Relaxed structures: GeSi2N4

In GeSi2N4, every Si atom was replaced by Sn or Hf. Each began in the structure of GeSi2N4, and the atoms and the lattice relaxed within its symmetry.

GeHf2N4 (P21/m), unstable to distortion according to a learned potential, relaxed in PBE (GPAW):
{"group": "P2_1/m", "cell": {"a": 8.025, "b": 3.396, "c": 8.702, "beta": 117.18}, "sites": [["Ge", "2e", 0.1326, 0.75, 0.7727], ["Hf", "2e", 0.2885, 0.75, 0.427], ["Hf", "2e", 0.4492, 0.25, 0.1459], ["N", "2e", 0.0009, 0.25, 0.7429], ["N", "2e", 0.2786, 0.75, 0.659], ["N", "2e", 0.3444, 0.75, 0.9977], ["N", "2e", 0.3764, 0.25, 0.3494]]}
